Relaxed structures: SrAl2S4

One point defect at a time was put into SrAl2S4: Al vacancy; S vacancy (site 2 of 2). The perfect cell has 28 atoms. Its lattice was held, and the atoms relaxed.

SrAl2S4 (Cccm), relaxed in optPBE-vdW (VASP):
{"group": "Cccm", "cell": {"a": 5.98, "b": 10.575, "c": 10.627}, "sites": [["Al", "8l", 0.0011, 0.2612, 0.5], ["S", "8k", 0.25, 0.25, 0.3378], ["S", "8l", 0.2336, 0.0881, 0], ["Sr", "4a", 0, 0, 0.25]]}

A neutral Al vacancy in SrAl2S4 (Cccm), 28-atom cell, spin-polarized, relaxed in r2SCAN (our DFT code):
27
Lattice="5.9367 0 0 2.9683 5.2762 0 0 0 21.1738" pbc="T T T"
S 4.361 0.511 0
Al 3.519 2.5 0
S 4.484 4.46 0
S 1.48 2.587 1.057
Sr 0.026 0.028 2.424
S 4.422 2.647 3.448
S 7.493 4.349 5.142
S 1.362 0.964 5.155
Al 2.954 2.546 5.169
Al 5.899 2.768 5.165
S 4.428 2.661 6.888
Sr 5.906 0.019 7.871
S 7.393 2.657 8.87
S 4.525 0.959 10.587
Al 2.935 2.546 10.587
Al 5.915 2.769 10.587
S 4.325 4.356 10.587
S 7.393 2.657 12.304
Sr 5.906 0.019 13.303
S 4.428 2.661 14.285
S 1.362 0.964 16.019
Al 2.954 2.546 16.005
Al 5.899 2.768 16.009
S 7.493 4.349 16.031
S 4.422 2.647 17.726
Sr 0.026 0.028 18.749
S 1.48 2.587 20.117

A neutral Al vacancy in SrAl2S4 (Cccm), 28-atom cell, spin-polarized, relaxed in PBEsol (our DFT code):
27
Lattice="5.9147 0 0 2.9573 5.1841 0 0 0 20.8319" pbc="T T T"
S 4.328 0.431 0
Al 3.544 2.459 0
S 4.49 4.446 0
S 1.488 2.551 1.058
Sr 0.02 0.025 2.39
S 4.402 2.599 3.357
S 1.345 0.909 5.077
Al 2.943 2.49 5.092
Al 5.872 2.73 5.086
S 7.471 4.311 5.063
S 4.409 2.615 6.821
Sr 5.881 0.018 7.746
S 7.363 2.61 8.688
S 4.513 0.903 10.416
Al 2.919 2.491 10.416
Al 5.892 2.731 10.416
S 4.297 4.319 10.416
S 7.363 2.61 12.144
Sr 5.881 0.018 13.086
S 4.409 2.615 14.011
Al 2.943 2.49 15.74
Al 5.872 2.73 15.746
S 1.345 0.909 15.755
S 7.471 4.311 15.769
S 4.402 2.599 17.474
Sr 0.02 0.025 18.442
S 1.488 2.551 19.774

A neutral Al vacancy in SrAl2S4 (Cccm), 28-atom cell, spin-polarized, relaxed in optPBE-vdW (VASP) (doubtful):
27
Lattice="5.9796 0 0 2.9898 5.2875 0 0 0 21.2538" pbc="T T T"
S 4.378 0.479 0
Al 3.538 2.492 0
S 4.506 4.477 0
S 1.489 2.591 1.079
Sr 0.02 0.028 2.441
S 4.457 2.656 3.452
S 1.373 0.958 5.174
Al 2.979 2.548 5.187
Al 5.944 2.782 5.183
S 7.551 4.371 5.161
S 4.463 2.669 6.923
Sr 5.951 0.021 7.9
S 7.448 2.664 8.894
S 4.561 0.952 10.627
Al 2.957 2.547 10.627
Al 5.96 2.783 10.627
S 4.356 4.377 10.627
S 7.448 2.664 12.36
Sr 5.951 0.021 13.353
S 4.463 2.669 14.331
S 1.373 0.958 16.08
Al 2.979 2.548 16.067
Al 5.944 2.782 16.071
S 7.551 4.371 16.092
S 4.457 2.656 17.802
Sr 0.02 0.028 18.813
S 1.489 2.591 20.174

A neutral S vacancy (site 2 of 2) in SrAl2S4 (Cccm), 28-atom cell, relaxed in r2SCAN (our DFT code):
27
Lattice="5.9367 0 0 2.9683 5.2762 0 0 0 21.1738" pbc="T T T"
S 4.583 0.773 0
Al 3.101 2.544 0
Al 5.796 2.802 0
S 1.492 2.621 1.659
Sr 8.873 5.262 2.629
S 4.454 2.645 3.55
S 1.387 0.944 5.271
Al 2.973 2.53 5.261
Al 5.933 2.755 5.261
S 7.518 4.343 5.274
S 4.453 2.643 6.97
Sr 0.004 0.007 7.928
S 7.423 2.646 8.876
S 4.552 0.948 10.587
Al 2.964 2.533 10.587
Al 5.946 2.758 10.587
S 4.358 4.343 10.587
S 7.423 2.646 12.297
Sr 0.004 0.007 13.246
S 4.453 2.643 14.204
S 1.387 0.944 15.902
Al 2.973 2.53 15.912
Al 5.933 2.755 15.912
S 7.518 4.343 15.899
S 4.454 2.645 17.624
Sr 8.873 5.262 18.545
S 1.492 2.621 19.515

A neutral S vacancy (site 2 of 2) in SrAl2S4 (Cccm), 28-atom cell, relaxed in PBEsol (our DFT code):
27
Lattice="5.9147 0 0 2.9573 5.1841 0 0 0 20.8319" pbc="T T T"
S 4.557 0.724 0
Al 3.078 2.501 0
Al 5.765 2.778 0
S 1.477 2.572 1.666
Sr 8.848 5.168 2.571
S 4.439 2.599 3.435
S 1.376 0.889 5.175
Al 2.964 2.478 5.161
Al 5.912 2.717 5.16
S 7.499 4.308 5.178
S 4.438 2.598 6.881
Sr 0.006 0.008 7.794
S 1.483 2.6 8.693
S 4.545 0.893 10.416
Al 2.954 2.48 10.416
Al 5.927 2.72 10.416
S 4.336 4.307 10.416
S 1.483 2.6 12.139
Sr 0.006 0.008 13.038
S 4.438 2.598 13.951
S 1.376 0.889 15.657
Al 2.964 2.478 15.671
Al 5.912 2.717 15.672
S 7.499 4.308 15.654
S 4.439 2.599 17.397
Sr 8.848 5.168 18.261
S 1.477 2.572 19.165

A neutral S vacancy (site 2 of 2) in SrAl2S4 (Cccm), 28-atom cell, relaxed in optPBE-vdW (VASP):
27
Lattice="5.9796 0 0 2.9898 5.2875 0 0 0 21.2538" pbc="T T T"
S 4.614 0.755 0
Al 3.121 2.535 0
Al 5.829 2.834 0
S 1.503 2.616 1.674
Sr 8.935 5.274 2.635
S 4.488 2.655 3.554
S 1.397 0.937 5.291
Al 2.996 2.532 5.28
Al 5.977 2.768 5.281
S 7.574 4.365 5.294
S 4.486 2.649 7.004
Sr 0.005 0.008 7.958
S 7.477 2.652 8.901
S 4.587 0.94 10.627
Al 2.986 2.533 10.627
Al 5.99 2.77 10.627
S 4.389 4.363 10.627
S 7.477 2.652 12.353
Sr 0.005 0.008 13.296
S 4.486 2.649 14.249
S 1.397 0.937 15.962
Al 2.996 2.532 15.974
Al 5.977 2.768 15.973
S 7.574 4.365 15.96
S 4.488 2.655 17.7
Sr 8.935 5.274 18.618
S 1.503 2.616 19.58
